Relaxed structures: HfTi3C3N

The amount of Pb in HfTi3C3N was varied, by putting it in place of one Ti atom (site 2 of 3) in cells of 32 and 16 atoms. In each cell the atoms and the lattice relaxed.

Pb substituting for Ti (site 2 of 3) in HfTi3C3N (R3m), 8.33% Pb, relaxed in r2SCAN (VASP):
{"group": "R3m", "cell": {"a": 6.287, "c": 30.608}, "sites": [["C", "3a", 0, 0, 0.2505], ["C", "3a", 0, 0, 0.5008], ["C", "3a", 0, 0, 0.7516], ["C", "9b", 0.0124, 0.5062, 0.2534], ["C", "9b", 0.1674, 0.3347, 0.0843], ["C", "9b", 0.1752, 0.3504, 0.8321], ["Hf", "3a", 0, 0, 0.3756], ["Hf", "9b", 0.0003, 0.5001, 0.3757], ["N", "3a", 0, 0, 0.9984], ["N", "9b", 0.0024, 0.5012, 0.9986], ["Pb", "3a", 0, 0, 0.874], ["Ti", "3a", 0, 0, 0.1256], ["Ti", "3a", 0, 0, 0.6225], ["Ti", "9b", 0.0026, 0.5013, 0.874], ["Ti", "9b", 0.0039, 0.5019, 0.1263], ["Ti", "9b", 0.1685, 0.3369, 0.956]]}

Pb substituting for Ti (site 2 of 3) in HfTi3C3N (R3m), 8.33% Pb, relaxed in PBEsol (VASP):
{"group": "R3m", "cell": {"a": 6.24, "c": 30.363}, "sites": [["C", "3a", 0, 0, 0.2502], ["C", "3a", 0, 0, 0.5009], ["C", "3a", 0, 0, 0.7521], ["C", "9b", 0.0136, 0.5068, 0.2531], ["C", "9b", 0.1674, 0.3349, 0.0848], ["C", "9b", 0.1756, 0.3513, 0.832], ["Hf", "3a", 0, 0, 0.3754], ["Hf", "9b", 0.0003, 0.5002, 0.3754], ["N", "3a", 0, 0, 0.9979], ["N", "9b", 0.0024, 0.5012, 0.9982], ["Pb", "3a", 0, 0, 0.874], ["Ti", "3a", 0, 0, 0.1255], ["Ti", "3a", 0, 0, 0.623], ["Ti", "9b", 0.0023, 0.5011, 0.8742], ["Ti", "9b", 0.0037, 0.5018, 0.1263], ["Ti", "9b", 0.1684, 0.3368, 0.9561]]}

Pb substituting for Ti (site 2 of 3) in HfTi3C3N (R3m), 16.7% Pb, relaxed in r2SCAN (VASP):
16
Lattice="1.5841 -2.7437 0 1.5841 2.7437 0 0 1.8292 21.1626" pbc="T T T"
Ti 1.584 -0.915 1.082
C 1.584 0.915 2.042
Pb 1.584 2.744 4.026
C 1.584 -0.915 5.866
Ti 1.584 0.915 6.914
C 1.584 2.744 8.254
Hf 1.584 -0.915 9.485
N 1.584 0.915 10.862
Ti 1.584 2.744 12.125
C 1.584 -0.915 13.279
Ti 1.584 0.915 14.556
C 1.584 2.744 15.761
Ti 1.584 -0.915 16.992
C 1.584 0.915 18.24
Hf 1.584 2.744 19.58
N 1.584 -0.915 20.819

Pb substituting for Ti (site 2 of 3) in HfTi3C3N (R3m), 16.7% Pb, relaxed in PBEsol (VASP):
16
Lattice="1.571 -2.7211 0 1.571 2.7211 0 0 1.8141 20.9358" pbc="T T T"
Ti 1.571 -0.907 1.051
C 1.571 0.907 2.054
Pb 1.571 2.721 3.956
C 1.571 -0.907 5.769
Ti 1.571 0.907 6.852
C 1.571 2.721 8.129
Hf 1.571 -0.907 9.402
N 1.571 0.907 10.747
Ti 1.571 2.721 11.998
C 1.571 -0.907 13.147
Ti 1.571 0.907 14.399
C 1.571 2.721 15.597
Ti 1.571 -0.907 16.807
C 1.571 0.907 18.042
Hf 1.571 2.721 19.369
N 1.571 -0.907 20.636
